Tetragonal Cu5WSi4 from first principles

This crystal was derived from Fe5WSi4 (P4/mmm) by replacing Fe by Cu.

r2SCAN: meta-GGA DFT (our DFT code), gave the structure
HSE06: hybrid DFT (our DFT code), relaxed for itself
PBEsol: plane-wave DFT (our DFT code), relaxed for itself

Computing times, on virtual CPUs of a shared AMD EPYC server
Method | k-points | One run
r2SCAN (our DFT code) | 12×12×2 | 52 s on 1 CPU
PBEsol (our DFT code) | 12×12×2 | 40 s on 1 CPU
TM (VASP) | 12×12×2 | not given
r2SCAN+rVV10 (our DFT code) | 12×12×2 | 43 s on 1 CPU
HSE06 (our DFT code) | 11×11×2 | 35 s on 6 CPUs
HSE12s (our DFT code) | 11×11×2 | 47 s on 6 CPUs
One run is the wall time to compute the 10-atom cell from scratch, at fixed geometry with those k-points, plus any analysis of its bands, orbitals and charges, which differs between methods.

The cell's proportions changed by 29% as it relaxed. A machine-learned potential finds that this structure, once disturbed, distorts and gains at least 76 meV per atom. HSE06 tends to make a metal's bands too wide and its moments too large, so a GGA is often nearer to measurement. The density of states is a broadened average over interpolated bands, and can be 20% or more from the value at the Fermi level itself.

The crystal is tetragonal (P4/mmm). Its primitive cell in extended XYZ format, in Å:
10
Lattice="3.1624 0 0 0 3.1624 0 0 0 12.8964" pbc="T T T"
Si 0 0 2.609
Si 0 0 10.288
Si 0 0 5.167
Si 0 0 7.73
Cu 1.581 1.581 6.448
Cu 1.581 1.581 1.524
Cu 1.581 1.581 11.373
Cu 1.581 1.581 3.999
Cu 1.581 1.581 8.897
W 0 0 0

Formation energy (eV/atom): r2SCAN gives 0.349, HSE06 gives 0.371, PBEsol gives 0.219
Volume per atom (Å³): r2SCAN gives 12.90, HSE06 gives 13.20, PBEsol gives 12.80
Density of states at E_F (states/eV per atom): r2SCAN gives 0.44, HSE06 gives 0.32, PBEsol gives 0.47
Highest phonon at Γ (cm⁻¹): HSE06 gives 302, PBEsol gives 335

It has no band gap in r2SCAN. It has none in HSE06 or HSE12s either. With 16×16×3 k-points in place of 12×12×2, r2SCAN gives a density of states at E_F of 0.38 states/eV per atom. BLYP in the program VASP disagrees on the volume per atom, giving 14.49 Å³.

At 0 K, r2SCAN finds it unstable against strain. In r2SCAN it is unstable against its elements.